Relaxed structures: La3CuSiS7

In La3CuSiS7, one S atom in 28 (site 3 of 3) was replaced by Cl, As or Se. All runs used one cell of 48 atoms, in which the atoms and the lattice relaxed.

La3CuSiS7 (P63), relaxed in r2SCAN:
{"group": "P6_3", "cell": {"a": 10.359, "c": 5.85}, "sites": [["Cu", "2a", 0, 0, 0.0223], ["La", "6c", 0.1233, 0.3568, 0], ["S", "2b", "1/3", "2/3", 0.7732], ["S", "6c", 0.0843, 0.2466, 0.5136], ["S", "6c", 0.1161, 0.5899, 0.2753], ["Si", "2b", "1/3", "2/3", 0.4138]]}

La3CuSiS7 (P63), relaxed in PBEsol0:
{"group": "P6_3", "cell": {"a": 10.244, "c": 5.756}, "sites": [["Cu", "2a", 0, 0, 0.0209], ["La", "6c", 0.1234, 0.357, 0.5003], ["S", "2b", "1/3", "2/3", 0.2789], ["S", "6c", 0.0852, 0.249, 0.0111], ["S", "6c", 0.1149, 0.5897, 0.7755], ["Si", "2b", "1/3", "2/3", 0.9155]]}

Cl substituting for S (site 3 of 3) in La3CuSiS7 (P63), 1 in 28, relaxed in r2SCAN:
48
Lattice="10.4162 -0.0008 0.0029 -5.2088 8.9967 -0.0085 0.0033 -0.0092 11.6252" pbc="T T T"
Si 5.206 2.998 0.493
S 5.525 1.047 1.313
S 3.346 3.711 1.273
S 6.733 4.262 1.292
S 0 6.008 1.296
Cu -0.001 0.005 2.816
S 0.392 2.233 2.838
La 3.013 1.173 2.86
La 7.916 2.098 2.891
La 4.652 5.805 2.879
S -3.469 7.557 2.857
S 3.076 8.246 2.858
Si 0.047 5.79 3.344
Cl -0.291 7.878 4.132
S 5.198 2.993 4.196
S -1.528 4.739 4.23
S 1.879 5.303 4.222
Cu 0.015 -0.001 5.698
S 2.149 0.724 5.737
S 8.722 1.465 5.757
La 0.603 3.175 5.844
S 4.786 6.779 5.756
La -2.797 6.869 5.852
La 2.201 7.921 5.852
Si 5.201 2.984 6.294
S 5.544 1.028 7.084
S 3.352 3.669 7.111
S 6.723 4.247 7.103
S -0.006 6.037 7.093
Cu 0.005 -0.007 8.622
La 3.082 1.077 8.709
La 7.935 2.105 8.712
S 0.424 2.201 8.658
La 4.617 5.776 8.727
S -3.504 7.518 8.662
S 3.09 8.247 8.659
Si -0.004 6.018 9.199
S 5.216 2.976 10.021
S -1.519 4.742 9.998
S 1.85 5.322 10
S -0.338 7.952 10.035
Cu -0.003 0.002 11.529
S 2.12 0.747 11.561
S 8.703 1.465 11.566
La 0.587 3.189 11.578
S 4.793 6.786 11.571
La -2.741 6.89 11.604
La 2.152 7.912 11.605

Cl substituting for S (site 3 of 3) in La3CuSiS7 (P63), 1 in 28, relaxed in PBEsol:
48
Lattice="10.2693 -0.0007 0.0017 -5.1353 8.8717 -0.0085 0.0019 -0.0101 11.4449" pbc="T T T"
Si 5.133 2.958 0.475
S -0.002 5.928 1.227
S 5.448 1.002 1.291
S 3.272 3.678 1.254
S 6.667 4.219 1.271
Cu -0.001 0.009 2.78
La 2.973 1.167 2.823
La 7.796 2.061 2.848
S 0.38 2.222 2.809
La 4.599 5.721 2.839
S -3.405 7.453 2.826
S 3.025 8.117 2.825
Si 0.046 5.696 3.279
S 5.125 2.953 4.085
Cl -0.291 7.785 4.068
S -1.54 4.653 4.169
S 1.884 5.212 4.161
Cu 0.011 -0.003 5.619
S 2.125 0.732 5.66
S 8.577 1.445 5.676
S 4.726 6.667 5.678
La 0.578 3.135 5.753
La -2.74 6.787 5.758
La 2.165 7.793 5.755
Si 5.127 2.943 6.187
S -0.006 5.947 6.937
S 5.463 0.983 6.976
S 3.276 3.636 7.001
S 6.656 4.204 6.992
S 0.406 2.186 8.536
S -3.435 7.414 8.539
S 3.035 8.115 8.535
Cu -5.132 8.863 8.485
La 3.031 1.077 8.577
La 7.812 2.063 8.578
La 4.567 5.695 8.591
Si -0.005 5.933 9.046
S 5.141 2.935 9.818
S -1.527 4.66 9.845
S 1.85 5.23 9.846
S -0.333 7.871 9.881
Cu -0.004 0.002 11.355
S 2.1 0.752 11.394
S 8.561 1.446 11.398
La 0.564 3.15 11.408
S 4.733 6.675 11.401
La -2.693 6.805 11.429
La 2.125 7.787 11.429

Cl substituting for S (site 3 of 3) in La3CuSiS7 (P63), 1 in 28, relaxed in HSE06:
48
Lattice="10.4086 -0.0024 0.0038 -5.2064 8.9925 -0.0102 0.0043 -0.0109 11.5581" pbc="T T T"
Si 5.203 2.998 0.488
S 5.529 1.053 1.313
S 3.344 3.698 1.271
S 6.718 4.265 1.293
S 0 5.996 1.278
Cu -0.001 0.009 2.797
La 3.009 1.167 2.835
S 0.402 2.255 2.825
S -3.458 7.536 2.841
S 3.052 8.244 2.844
La 7.916 2.103 2.869
La 4.637 5.807 2.854
Si 0.049 5.784 3.324
Cl -0.291 7.856 4.108
S 5.192 2.994 4.161
S -1.518 4.729 4.218
S 1.88 5.308 4.208
Cu 0.016 -0.002 5.665
S 2.171 0.718 5.704
S 8.707 1.48 5.727
S 4.77 6.755 5.726
La 0.614 3.167 5.805
La -2.807 6.856 5.812
La 2.2 7.925 5.814
Si 5.197 2.981 6.256
S -0.007 6.03 7.041
S 5.55 1.032 7.05
S 3.35 3.651 7.081
S 6.707 4.247 7.071
S 0.435 2.216 8.61
S -3.491 7.493 8.613
S 3.065 8.242 8.611
Cu -5.2 8.984 8.559
La 3.083 1.064 8.656
La 7.936 2.108 8.658
La 4.604 5.776 8.673
Si -0.005 6.013 9.143
S -1.509 4.733 9.948
S 1.847 5.331 9.949
S 5.213 2.976 9.952
S -0.348 7.94 9.985
Cu 10.405 -0.002 11.461
S 2.14 0.744 11.495
S 8.686 1.482 11.502
La 0.597 3.182 11.504
S 4.777 6.762 11.506
La -2.747 6.878 11.531
La 2.148 7.917 11.532

As substituting for S (site 3 of 3) in La3CuSiS7 (P63), 1 in 28, spin-polarized, relaxed in r2SCAN:
48
Lattice="10.3843 -0.0185 0.0216 -5.2082 8.9778 -0.0036 0.0245 0.0094 11.7189" pbc="T T T"
La -2.707 6.881 0.017
La 2.106 7.834 0.011
Si 5.185 2.986 0.515
S 5.495 1.031 1.322
S 3.326 3.696 1.292
S 6.713 4.229 1.343
S 0.014 5.918 1.311
S 0.335 2.212 2.841
Cu 5.153 8.953 2.81
La 3.011 1.166 2.905
La 4.61 5.749 2.946
S -3.503 7.534 2.855
S 3.033 8.181 2.869
La 7.842 2.059 2.979
Si 0.043 5.969 3.428
S 1.89 5.226 4.249
As -0.19 8.167 4.15
S 5.185 3.006 4.284
S -1.507 4.742 4.262
Cu -5.18 8.979 5.721
S 2.142 0.755 5.777
S 8.688 1.424 5.815
S 4.822 6.742 5.803
La 0.575 3.204 5.868
La -2.729 6.872 5.856
La 2.181 7.816 5.943
Si 5.201 2.985 6.388
S 5.544 1.043 7.21
S 3.35 3.68 7.201
S 6.733 4.238 7.197
S -0.023 6.003 7.177
S 0.419 2.217 8.711
S -3.465 7.526 8.709
Cu -5.179 8.982 8.662
La 3.084 1.111 8.797
La 7.908 2.08 8.815
La 4.646 5.753 8.829
S 3.092 8.203 8.759
Si -0.003 5.997 9.287
S 5.221 2.988 10.131
S -1.526 4.736 10.098
S 1.851 5.292 10.083
S -0.324 7.94 10.114
S 2.128 0.763 11.635
Cu 5.188 8.962 11.608
S 8.671 1.432 11.662
La 0.565 3.203 11.708
S 4.802 6.749 11.665

As substituting for S (site 3 of 3) in La3CuSiS7 (P63), 1 in 28, spin-polarized, relaxed in PBEsol:
48
Lattice="10.2271 -0.0243 0.0261 -5.1346 8.8556 -0.0088 0.0296 0.0056 11.5393" pbc="T T T"
La -2.655 6.801 0.015
La 2.07 7.703 0.016
Si 5.105 2.942 0.496
S 0.002 5.836 1.245
S 5.401 0.979 1.305
S 3.244 3.668 1.266
S 6.641 4.178 1.327
S 0.312 2.196 2.812
S -3.428 7.44 2.824
S 2.97 8.042 2.846
Cu 5.069 8.824 2.779
La 2.957 1.178 2.863
La 7.697 2.007 2.946
La 4.557 5.662 2.906
Si 0.038 5.904 3.369
As -0.186 8.106 4.085
S 5.095 2.957 4.173
S -1.513 4.656 4.189
S 1.887 5.136 4.18
Cu -5.098 8.852 5.64
S 2.128 0.764 5.701
S 8.54 1.39 5.743
S 4.767 6.625 5.729
La 0.55 3.161 5.776
La -2.653 6.794 5.756
La 2.151 7.678 5.849
Si 5.123 2.936 6.283
S -0.022 5.91 7.019
S 5.461 0.985 7.093
S 3.272 3.643 7.093
S 6.666 4.183 7.084
Cu -5.098 8.855 8.534
S 0.406 2.199 8.59
S -3.387 7.421 8.584
S 3.035 8.064 8.637
La 3.038 1.107 8.665
La 7.779 2.028 8.684
La 4.596 5.664 8.692
Si -0.001 5.907 9.133
S 5.147 2.938 9.929
S -1.533 4.651 9.942
S 1.853 5.194 9.928
S -0.313 7.858 9.952
Cu 5.107 8.829 11.443
S 2.11 0.767 11.469
S 8.52 1.4 11.507
La 0.541 3.157 11.529
S 4.74 6.63 11.503

As substituting for S (site 3 of 3) in La3CuSiS7 (P63), 1 in 28, spin-polarized, relaxed in HSE06:
48
Lattice="10.3894 -0.0181 0.0209 -5.2105 8.9652 -0.0021 0.0238 0.011 11.6489" pbc="T T T"
La -2.719 6.862 0.012
Si 5.187 2.979 0.51
S 5.507 1.033 1.328
S 3.328 3.678 1.29
S 6.703 4.229 1.342
S 0.018 5.909 1.291
S 0.349 2.23 2.829
S -3.496 7.502 2.843
Cu 5.155 8.941 2.795
La 3.008 1.153 2.879
La 4.6 5.745 2.921
S 3.012 8.173 2.856
La 7.86 2.066 2.954
Si 0.049 5.961 3.404
As -0.187 8.159 4.126
S 5.189 2.996 4.244
S -1.493 4.735 4.246
S 1.894 5.232 4.233
S 2.165 0.749 5.748
Cu -5.184 8.968 5.69
S 8.685 1.447 5.785
La 0.588 3.197 5.828
S 4.809 6.713 5.773
La -2.753 6.852 5.82
La 2.189 7.822 5.903
Si 5.202 2.977 6.346
S -0.025 6.007 7.118
S 5.557 1.045 7.173
S 3.353 3.66 7.164
S 6.721 4.238 7.161
Cu -5.182 8.97 8.615
La 3.087 1.097 8.737
S 0.432 2.234 8.663
S -3.46 7.493 8.666
S 3.072 8.196 8.714
La 7.92 2.087 8.757
La 4.636 5.746 8.773
Si -0.004 5.995 9.226
S -1.515 4.726 10.041
S 1.848 5.3 10.025
S 5.224 2.981 10.06
S -0.337 7.927 10.065
Cu 5.188 8.951 11.542
S 2.148 0.762 11.568
S 8.665 1.454 11.598
La 0.574 3.199 11.631
S 4.789 6.721 11.6
La 2.128 7.845 11.657

As substituting for S (site 3 of 3) in La3CuSiS7 (P63), 1 in 28, spin-polarized, relaxed in PBEsol0:
48
Lattice="10.2834 -0.02 0.022 -5.1592 8.8736 -0.0044 0.0251 0.0087 11.522" pbc="T T T"
La -2.681 6.8 0.015
La 2.083 7.741 0.012
Si 5.132 2.946 0.499
S 5.441 1.001 1.308
S 3.28 3.656 1.265
S 6.652 4.186 1.32
S 0.011 5.856 1.26
S 0.333 2.212 2.809
S -3.454 7.435 2.82
S 2.979 8.076 2.836
Cu 5.098 8.848 2.775
La 2.972 1.158 2.853
La 7.767 2.034 2.927
La 4.565 5.681 2.893
Si 0.047 5.901 3.367
As -0.177 8.096 4.075
S 5.129 2.961 4.176
S -1.497 4.679 4.19
S 1.886 5.163 4.179
Cu -5.13 8.874 5.634
S 2.144 0.752 5.694
S 8.59 1.421 5.732
S 4.772 6.636 5.718
La 0.57 3.167 5.769
La -2.706 6.792 5.753
La 2.17 7.723 5.841
Si 5.149 2.942 6.27
S -0.027 5.942 7.017
S 5.496 1.011 7.087
S 3.307 3.635 7.078
S 6.672 4.192 7.073
Cu -5.127 8.875 8.525
La 3.056 1.095 8.646
S 0.42 2.212 8.578
S -3.415 7.42 8.576
S 3.044 8.098 8.627
La 7.831 2.054 8.665
La 4.602 5.679 8.679
Si -0.004 5.931 9.118
S 5.173 2.943 9.929
S -1.517 4.673 9.925
S 1.841 5.229 9.907
S -0.326 7.862 9.945
Cu 5.134 8.857 11.423
S 2.125 0.762 11.45
S 8.569 1.43 11.484
La 0.559 3.169 11.508
S 4.75 6.647 11.482

Se substituting for S (site 3 of 3) in La3CuSiS7 (P63), 1 in 28, relaxed in r2SCAN:
48
Lattice="10.384 -0.0113 0.0089 -5.2018 8.9784 -0.0061 0.01 -0.0021 11.7197" pbc="T T T"
La -2.708 6.883 0.001
La 2.119 7.855 0.005
Si 5.19 2.992 0.504
S 5.505 1.043 1.312
S 3.333 3.695 1.299
S 6.717 4.241 1.325
S 0.001 5.941 1.313
Cu 10.382 -0.011 2.795
S 0.373 2.217 2.838
S -3.482 7.534 2.838
S 3.07 8.2 2.847
La 3.028 1.151 2.906
La 7.87 2.069 2.943
La 4.624 5.768 2.929
Si 0.016 5.928 3.413
S 1.866 5.265 4.248
Se -0.311 8.024 4.241
S 5.188 2.992 4.267
S -1.526 4.715 4.251
Cu -5.194 8.976 5.723
S 2.117 0.763 5.78
S 8.672 1.435 5.793
S 4.799 6.748 5.784
La 0.569 3.196 5.87
La -2.711 6.879 5.867
La 2.165 7.842 5.906
Si 5.195 2.984 6.372
S 5.532 1.04 7.192
S 3.342 3.676 7.184
S 6.722 4.241 7.183
S -0.003 5.98 7.192
Cu 0.012 -0.001 8.665
S 0.409 2.211 8.712
S -3.474 7.523 8.709
S 3.079 8.207 8.728
La 3.072 1.106 8.791
La 7.896 2.085 8.8
La 4.63 5.757 8.804
Si -0.001 5.98 9.295
S 5.204 2.989 10.12
S -1.528 4.723 10.104
S 1.854 5.289 10.1
S -0.329 7.928 10.111
S 2.123 0.756 11.633
S 8.667 1.435 11.645
S 4.793 6.75 11.641
Cu 5.187 8.963 11.589
La 0.567 3.195 11.707

Se substituting for S (site 3 of 3) in La3CuSiS7 (P63), 1 in 28, relaxed in PBEsol:
48
Lattice="10.2429 -0.0121 0.0098 -5.1319 8.8529 -0.0077 0.0111 -0.0037 11.5382" pbc="T T T"
La -2.663 6.796 0.002
La 2.092 7.731 0.008
Si 5.119 2.949 0.484
S -0.002 5.86 1.244
S 5.427 0.995 1.294
S 3.26 3.662 1.275
S 6.653 4.195 1.305
Cu 10.24 -0.01 2.763
S 0.357 2.205 2.809
S -3.416 7.43 2.809
S 3.017 8.07 2.821
La 2.98 1.151 2.861
La 7.751 2.029 2.901
La 4.575 5.683 2.887
Si 0.017 5.846 3.349
S 5.114 2.946 4.154
S -1.533 4.634 4.185
S 1.869 5.175 4.182
Se -0.301 7.948 4.172
Cu -5.122 8.848 5.641
S 2.102 0.765 5.704
S 8.539 1.413 5.719
S 4.743 6.634 5.71
La 0.549 3.155 5.78
La -2.663 6.791 5.777
La 2.141 7.715 5.817
Si 5.124 2.939 6.262
S -0.005 5.897 7.032
S 5.458 0.989 7.08
S 3.27 3.639 7.072
S 6.658 4.193 7.071
Cu 0.014 -0.003 8.538
S 0.397 2.195 8.59
S -3.408 7.414 8.588
S 3.028 8.075 8.609
La 3.028 1.101 8.656
La 7.782 2.043 8.666
La 4.581 5.671 8.669
Si -0.001 5.895 9.138
S 5.135 2.943 9.916
S -1.535 4.64 9.947
S 1.856 5.197 9.942
S -0.323 7.848 9.954
Cu 5.116 8.835 11.418
S 2.104 0.759 11.466
S 8.532 1.414 11.482
La 0.547 3.152 11.526
S 4.736 6.637 11.477

Se substituting for S (site 3 of 3) in La3CuSiS7 (P63), 1 in 28, relaxed in HSE06:
48
Lattice="10.3762 -0.0114 0.0094 -5.198 8.9701 -0.0066 0.0106 -0.0025 11.6558" pbc="T T T"
La -2.715 6.869 -0.005
La 2.114 7.858 0
Si 5.186 2.989 0.499
S 5.512 1.047 1.314
S 3.331 3.679 1.299
S 6.701 4.244 1.325
S 0.002 5.934 1.294
Cu 10.374 -0.01 2.779
S 0.386 2.235 2.827
S -3.47 7.506 2.826
S 3.045 8.195 2.836
La 3.028 1.139 2.884
La 7.872 2.076 2.922
La 4.61 5.765 2.909
Si 0.017 5.923 3.392
S 5.184 2.988 4.233
S -1.514 4.704 4.235
S 1.865 5.273 4.233
Se -0.322 8.01 4.224
Cu -5.189 8.967 5.687
S 2.138 0.76 5.752
S 8.657 1.454 5.766
La 0.58 3.191 5.833
S 4.782 6.722 5.757
La -2.717 6.864 5.83
La 2.163 7.847 5.868
Si 5.191 2.98 6.334
S -0.002 5.975 7.141
S 5.539 1.044 7.159
S 3.341 3.66 7.152
S 6.706 4.242 7.152
Cu 0.013 -0.002 8.613
La 3.073 1.094 8.737
La 7.899 2.09 8.747
S 0.421 2.227 8.667
S -3.461 7.495 8.664
S 3.054 8.2 8.684
La 4.617 5.754 8.751
Si 0 5.974 9.241
S 5.201 2.985 10.054
S -1.516 4.712 10.056
S 1.853 5.296 10.053
S -0.339 7.914 10.064
Cu 5.183 8.955 11.522
S 2.143 0.754 11.572
S 8.651 1.454 11.586
La 0.577 3.189 11.638
S 4.777 6.725 11.581

Se substituting for S (site 3 of 3) in La3CuSiS7 (P63), 1 in 28, relaxed in PBEsol0:
48
Lattice="10.2717 -0.0117 0.0094 -5.146 8.8796 -0.007 0.0106 -0.003 11.5272" pbc="T T T"
La -2.678 6.806 -0.002
La 2.093 7.768 0.004
Si 5.133 2.958 0.486
S 5.449 1.02 1.291
S 3.284 3.657 1.275
S 6.651 4.204 1.302
S 0 5.878 1.257
Cu 10.269 -0.01 2.76
S 0.373 2.217 2.807
S -3.428 7.437 2.807
S 3.016 8.103 2.818
La 2.996 1.14 2.856
La 7.783 2.048 2.893
La 4.574 5.702 2.879
Si 0.016 5.864 3.348
S 5.13 2.956 4.163
S -1.517 4.654 4.18
S 1.859 5.207 4.177
Se -0.311 7.946 4.168
Cu -5.137 8.876 5.635
S 2.117 0.76 5.699
S 8.563 1.433 5.713
S 4.743 6.65 5.704
La 0.564 3.163 5.771
La -2.68 6.801 5.768
La 2.141 7.755 5.805
Si 5.139 2.948 6.257
S -0.003 5.914 7.039
S 5.478 1.014 7.072
S 3.294 3.635 7.064
S 6.656 4.201 7.063
Cu 0.013 -0.003 8.53
La 3.041 1.092 8.644
S 0.41 2.207 8.583
S -3.419 7.423 8.58
S 3.025 8.109 8.6
La 7.811 2.061 8.653
La 4.58 5.691 8.657
Si 0 5.914 9.132
S 5.148 2.953 9.92
S -1.518 4.66 9.936
S 1.846 5.229 9.933
S -0.33 7.851 9.944
Cu 5.13 8.863 11.407
S 2.121 0.753 11.456
S 8.557 1.434 11.471
La 0.562 3.16 11.512
S 4.736 6.653 11.465
